Relaxed structures: In2Ga3AlN6

In In2Ga3AlN6, one Al atom in 4 was replaced by Ti or Cd. All runs used one cell of 48 atoms, in which the atoms and the lattice relaxed.

Ti substituting for Al in In2Ga3AlN6 (P3m1), 1 in 4, spin-polarized, relaxed in PBE (VASP):
{"group": "P3m1", "cell": {"a": 6.667, "c": 16.344}, "sites": [["Al", "3d", 0.501, 0.002, 0.6682], ["Ga", "1c", "2/3", "1/3", 0.1676], ["Ga", "1c", "2/3", "1/3", 0.5126], ["Ga", "1c", "2/3", "1/3", 0.824], ["Ga", "3d", 0.1666, 0.3332, 0.1678], ["Ga", "3d", 0.1678, 0.3355, 0.511], ["Ga", "3d", 0.17, 0.3401, 0.8238], ["In", "1a", 0, 0, 0.3403], ["In", "1a", 0, 0, 0.9958], ["In", "3d", 0.5001, 0.0001, 0.996], ["In", "3d", 0.5001, 0.0002, 0.3396], ["N", "1a", 0, 0, 0.1299], ["N", "1a", 0, 0, 0.4782], ["N", "1a", 0, 0, 0.7815], ["N", "1c", "2/3", "1/3", 0.2871], ["N", "1c", "2/3", "1/3", 0.6349], ["N", "1c", "2/3", "1/3", 0.9421], ["N", "3d", 0.0002, 0.5001, 0.1301], ["N", "3d", 0.1665, 0.333, 0.2874], ["N", "3d", 0.1665, 0.3331, 0.9414], ["N", "3d", 0.1695, 0.3389, 0.6348], ["N", "3d", 0.5001, 0.0002, 0.4765], ["N", "3d", 0.5001, 0.0003, 0.7839], ["Ti", "1a", 0, 0, 0.6648]]}

Cd substituting for Al in In2Ga3AlN6 (P3m1), 1 in 4, spin-polarized, relaxed in PBE (VASP):
{"group": "P3m1", "cell": {"a": 6.68, "c": 16.397}, "sites": [["Al", "3d", 0.0037, 0.5018, 0.667], ["Cd", "1a", 0, 0, 0.6662], ["Ga", "1c", "2/3", "1/3", 0.1683], ["Ga", "1c", "2/3", "1/3", 0.5121], ["Ga", "1c", "2/3", "1/3", 0.8222], ["Ga", "3d", 0.1659, 0.3318, 0.1679], ["Ga", "3d", 0.1682, 0.3363, 0.825], ["Ga", "3d", 0.1695, 0.3391, 0.5114], ["In", "1a", 0, 0, 0.3415], ["In", "1a", 0, 0, 0.9938], ["In", "3d", 0.5002, 0.0004, 0.3389], ["In", "3d", 0.5008, 0.0017, 0.9974], ["N", "1a", 0, 0, 0.129], ["N", "1a", 0, 0, 0.4757], ["N", "1a", 0, 0, 0.8018], ["N", "1c", "2/3", "1/3", 0.2862], ["N", "1c", "2/3", "1/3", 0.6337], ["N", "1c", "2/3", "1/3", 0.9425], ["N", "3d", 0.0003, 0.5002, 0.7847], ["N", "3d", 0.1659, 0.3317, 0.2866], ["N", "3d", 0.1689, 0.3377, 0.9448], ["N", "3d", 0.1853, 0.3706, 0.6292], ["N", "3d", 0.5002, 0.0003, 0.1309], ["N", "3d", 0.5011, 0.0022, 0.4718]]}
